Computed properties of TiMo5CuAg (Pmm2)

TiMo5CuAg was modelled from TiMo5IrAg (Pmm2; itself made from Mo3Ir by substitution) by replacing Ir by Cu.

Our DFT code relaxed the cell in PBEsol, with our DFT code's soft PAW datasets, plane waves to 420 eV, Gaussian smearing of 0.1 eV. That geometry also served for the hybrid HSE06 (our DFT code). A copy was also relaxed with the machine-learned potential PET-MAD-S 1.6.

Computing times, on virtual CPUs of a shared Intel Xeon server
Method | k-points | One run
PBEsol (our DFT code) | 7×7×7 | 80 s on 1 CPU
r2SCAN (our DFT code) | 7×7×7 | 3.2 min on 1 CPU
MS-B86bl (VASP) | 7×7×7 | not given
HSE06 (our DFT code) | 6×6×6 | 2.4 min on 4 CPUs
HSE03 (our DFT code) | 6×6×6 | 1.8 min on 4 CPUs
PET-MAD-S 1.6 | n/a | under 1 s on 1 CPU
One run is the wall time to compute the 8-atom cell from scratch, at fixed geometry with those k-points, plus any analysis of its bands, orbitals and charges, which differs between methods.

PBEsol: This metal's phonons change too much with the k-mesh or smearing to give. HSE06 tends to make a metal's bands too wide and its moments too large, so a GGA is often nearer to measurement. The density of states is a broadened average over interpolated bands, and can be 20% or more from the value at the Fermi level itself.

The crystal is orthorhombic (Pmm2). Its primitive cell in JSON:
{"lattice_angstrom": [[4.9306, 0.0, 0.0], [0.0, 4.937, 0.0], [0.0, 0.0, 4.9309]], "species": ["Ti", "Mo", "Mo", "Mo", "Mo", "Mo", "Ag", "Cu"], "fractional": [[0.0, 0.5, 0.2533], [0.0, 0.5, 0.7448], [0.5, 0.2587, 0.9886], [0.5, 0.7413, 0.9886], [0.2557, 0.0, 0.5112], [0.7443, 0.0, 0.5112], [0.0, 0.0, 0.012], [0.5, 0.5, 0.4903]]}

Property | Method and value
Formation energy (eV/atom) | PBEsol gives 0.194, PET-MAD-S 1.6 gives 0.225
Volume per atom (Å³) | PBEsol gives 15.00, PET-MAD-S 1.6 gives 15.10
Bulk modulus (GPa) | PBEsol gives 220, PET-MAD-S 1.6 gives 193
Density of states at E_F (states/eV per atom) | PBEsol gives 1.11, HSE06 gives 0.82

It has no band gap in PBEsol, and the states at the Fermi level are mainly Mo d. It has none in HSE06 or HSE03 either.

At 0 K, PBEsol finds no imaginary vibration in a supercell of 96 atoms, though r2SCAN in our DFT code finds an imaginary vibration in a supercell of 64 atoms, which may only come from too few k-points. In PBEsol it is unstable against its elements.